Zr4S2Se3Te3 (P3m1)

This crystal was derived from Mo4S2Se3Te3 (P3m1; itself made from MoSe2 by substitution) by replacing Mo by Zr.

Structure relaxed by PBE+D3(BJ) in our DFT code. Also run on that structure: r2SCAN+rVV10 (VASP).

Computing times, on virtual CPUs of a shared Intel Xeon (Granite Rapids) server
Method | k-points | One run
PBE+D3(BJ) (our DFT code) | 10×10×1 | 2.5 min on 1 CPU
r2SCAN+rVV10 (VASP) | 10×10×1 | not given
HSE06 (our DFT code) | 6×6×1 | 5.6 min on 2 CPUs
One run is the wall time to compute the 12-atom cell from scratch, at fixed geometry with those k-points, plus any analysis of its bands, orbitals and charges, which differs between methods.

The density of states is a broadened average over interpolated bands, and can be 20% or more from the value at the Fermi level itself. The formation energy's elemental references include the S8 molecule.

data_Zr4S2Se3Te3
_symmetry_space_group_name_H-M 'P3m1'
_symmetry_Int_Tables_number 156
_cell_length_a 3.711
_cell_length_b 3.711
_cell_length_c 25.424
_cell_angle_alpha 90
_cell_angle_beta 90
_cell_angle_gamma 120
loop_
_atom_site_label
_atom_site_fract_x
_atom_site_fract_y
_atom_site_fract_z
S1 0.3333 0.6667 0.444
S2 0.3333 0.6667 0.81
Se1 0.6667 0.3333 0.0486
Se2 0.3333 0.6667 0.935
Se3 0.6667 0.3333 0.6989
Zr1 0.6667 0.3333 0.3901
Zr2 0.3333 0.6667 0.1108
Zr3 0.6667 0.3333 0.8673
Zr4 0.3333 0.6667 0.6366
Te1 0.6667 0.3333 0.1885
Te2 0.3333 0.6667 0.3114
Te3 0.6667 0.3333 0.5589

At 0 K, PBE+D3(BJ) finds no imaginary vibration at the zone centre.

Property | Method and value
Formation energy (eV/atom) | PBE+D3(BJ) gives −1.115
Volume per atom (Å³) | PBE+D3(BJ) gives 25.28
Bulk modulus (GPa) | PBE+D3(BJ) gives 38
Density of states within 0.4 eV of E_F (states/eV per atom) | PBE+D3(BJ) gives 0.45, r2SCAN+rVV10 gives 0.32

It has no band gap in PBE+D3(BJ), and the states at the Fermi level are mainly Zr d and Te p.